Crystal record: NiCuZnAl (F-43m)

NiCuZnAl was built from PdCuZnAl (F-43m) by replacing Pd by Ni.

r2SCAN: meta-GGA DFT (our DFT code), gave the structure
HSE06: hybrid DFT (our DFT code), relaxed for itself
PBEsol: plane-wave DFT (our DFT code), relaxed for itself
PET-OMat-S: machine-learned potential, relaxed for itself

Computing times, on virtual CPUs of a shared AMD EPYC server
Method | k-points | One run
r2SCAN (our DFT code) | 11×11×11 | 28 s on 1 CPU
r2SCAN (GPAW) | 11×11×11 | not given
PBEsol (our DFT code) | 11×11×11 | 18 s on 1 CPU
mBEEF (VASP) | 11×11×11 | not given
r2SCAN+rVV10 (our DFT code) | 11×11×11 | 16 s on 1 CPU
HSE06 (our DFT code) | 9×9×9 | 30 s on 4 CPUs
PET-OMat-S | n/a | under 1 s on 1 CPU
One run is the wall time to compute the 4-atom cell from scratch, at fixed geometry with those k-points, plus any analysis of its bands, orbitals and charges, which differs between methods.

The properties listed below are for a state with no moment on Ni. The Fermi velocity is from interpolated bands, which at times puts it 10 to 20% too low. HSE06 tends to make a metal's bands too wide and its moments too large, so a GGA is often nearer to measurement. The density of states is a broadened average over interpolated bands, and can be 20% or more from the value at the Fermi level itself.

Property | r2SCAN | HSE06 | PBEsol | PET-OMat-S
Formation energy (eV/atom) | −0.327 | −0.339 | −0.330 | −0.312
Volume per atom (Å³) | 12.12 | 12.39 | 12.05 | 12.49
Bulk modulus (GPa) | n/a | 139 | 154 | 135
Density of states at E_F (states/eV per atom) | 0.32 | 0.25 | 0.33 | n/a
Shear modulus (GPa) | n/a | 54 | 52 | 50
Highest phonon at Γ (cm⁻¹) | n/a | 286 | 299 | 284
Mean Fermi velocity (10⁵ m/s) | 9.6 | 12.1 | 9.2 | n/a

It has no band gap in r2SCAN. It has none in HSE06 either.

At 0 K, PBEsol finds no imaginary vibration at the zone centre.

data_NiCuZnAl
_symmetry_space_group_name_H-M 'F-43m'
_symmetry_Int_Tables_number 216
_cell_length_a 5.789
_cell_length_b 5.789
_cell_length_c 5.789
_cell_angle_alpha 90
_cell_angle_beta 90
_cell_angle_gamma 90
loop_
_atom_site_label
_atom_site_fract_x
_atom_site_fract_y
_atom_site_fract_z
Al1 0.25 0.25 0.75
Cu1 0 0 0.5
Zn1 0.25 0.25 0.25
Ni1 0 0 0